Relaxed structures: Sn3SiGe4

One point defect at a time was put into Sn3SiGe4: Si-on-Ge antisite (site 2 of 3); Ge vacancy (site 3 of 3). The perfect cell has 32 atoms. Its lattice was held, and the atoms relaxed.

A neutral Si-on-Ge antisite (site 2 of 3) in Sn3SiGe4 (Amm2), 32-atom cell, relaxed in r2SCAN:
{"group": "Imm2", "cell": {"a": 8.464, "b": 16.923, "c": 12.031}, "sites": [["Ge", "2a", 0, 0, 0.1337], ["Ge", "2a", 0, 0, 0.6215], ["Ge", "2b", 0, 0.5, 0.6219], ["Ge", "4c", 0.2458, 0.5, 0.2399], ["Ge", "4c", 0.2496, 0, 0.2419], ["Ge", "4d", 0, 0.2498, 0.1335], ["Ge", "4d", 0, 0.25, 0.6219], ["Ge", "8e", 0.2496, 0.2497, 0.242], ["Si", "2b", 0, 0.5, 0.1345], ["Si", "4d", 0, 0.1251, 0.5081], ["Si", "4d", 0, 0.375, 0.5083], ["Sn", "4d", 0, 0.1248, 0.0074], ["Sn", "4d", 0, 0.3768, 0.0108], ["Sn", "8e", 0.2381, 0.3753, 0.3714], ["Sn", "8e", 0.2398, 0.1248, 0.3728]]}

A neutral Si-on-Ge antisite (site 2 of 3) in Sn3SiGe4 (Amm2), 32-atom cell, relaxed in PBEsol:
{"group": "Imm2", "cell": {"a": 8.447, "b": 16.886, "c": 12.003}, "sites": [["Ge", "2a", 0, 0, 0.3787], ["Ge", "2a", 0, 0, 0.8661], ["Ge", "2b", 0, 0.5, 0.3783], ["Ge", "4c", 0.2462, 0.5, 0.7604], ["Ge", "4c", 0.2499, 0.5, 0.2583], ["Ge", "4d", 0, 0.2498, 0.8663], ["Ge", "4d", 0, 0.25, 0.3782], ["Ge", "8e", 0.2498, 0.2503, 0.2582], ["Si", "2b", 0, 0.5, 0.8652], ["Si", "4d", 0, 0.1251, 0.4915], ["Si", "4d", 0, 0.375, 0.4913], ["Sn", "4d", 0, 0.1248, 0.9929], ["Sn", "4d", 0, 0.3768, 0.9891], ["Sn", "8e", 0.2375, 0.3753, 0.6287], ["Sn", "8e", 0.2394, 0.1248, 0.6271]]}

A neutral Ge vacancy (site 3 of 3) in Sn3SiGe4 (Amm2), 32-atom cell, relaxed in r2SCAN:
31
Lattice="0 -8.4642 0 8.4614 -4.2321 6.0155 -8.4614 4.2321 6.0155" pbc="T T T"
Sn 0.021 -8.211 0.054
Si 0.004 -4.173 0.101
Ge 2.102 -8.351 1.649
Ge -2.093 0.106 1.647
Ge -2.167 -2.049 2.94
Ge 2.102 -2.037 2.934
Ge -2.131 -6.259 2.99
Ge 2.102 -6.257 2.985
Sn -4.566 -1.811 4.229
Sn 4.217 -10.498 4.575
Sn -0.009 -6.386 4.576
Sn 4.214 -6.386 4.576
Sn -4.255 -6.304 4.569
Sn -0.012 -2.033 4.575
Sn -4.278 -3.979 6.07
Si -4.261 0.059 6.116
Si 0.01 -8.448 6.187
Si 4.195 -8.448 6.187
Sn 0.106 -4.228 6.338
Sn 4.099 -4.227 6.338
Ge 6.34 -8.417 7.501
Ge -2.135 0.048 7.501
Ge -6.359 0.078 7.508
Ge 2.102 -8.481 7.572
Ge -2.164 -4.127 7.662
Ge 2.102 -4.419 8.168
Ge -2.09 -6.281 8.955
Ge 2.102 -2.066 8.997
Ge -2.126 -2.027 9.006
Sn 0.309 -6.043 10.244
Sn -0.002 -2.072 10.584

A neutral Ge vacancy (site 3 of 3) in Sn3SiGe4 (Amm2), 32-atom cell, relaxed in PBEsol:
31
Lattice="0 -8.4466 0 8.4432 -4.2233 6.0017 -8.4432 4.2233 6.0017" pbc="T T T"
Sn 0.02 -8.178 0.034
Si 0.004 -4.198 0.089
Ge 2.098 -8.327 1.643
Ge -2.086 0.104 1.644
Ge -2.148 -2.051 2.935
Ge 2.098 -2.036 2.917
Ge -2.136 -6.24 2.988
Ge 2.098 -6.236 2.983
Sn -4.583 -1.813 4.155
Sn 4.198 -10.461 4.576
Sn -0.015 -6.372 4.572
Sn 4.211 -6.372 4.572
Sn -4.264 -6.307 4.561
Sn -0.003 -2.015 4.576
Sn -4.267 -3.954 6.036
Si -4.252 0.025 6.091
Si 0.024 -8.415 6.197
Si 4.172 -8.415 6.197
Sn 0.127 -4.214 6.336
Sn 4.068 -4.214 6.336
Ge 6.331 -8.4 7.476
Ge -2.136 0.047 7.476
Ge -6.345 0.067 7.479
Ge 2.098 -8.368 7.634
Ge -2.161 -4.119 7.645
Ge 2.098 -4.478 8.2
Ge -2.099 -6.275 8.937
Ge 2.098 -2.074 8.941
Ge -2.112 -2.016 8.989
Sn 0.335 -6.036 10.157
Sn 0.017 -2.084 10.563
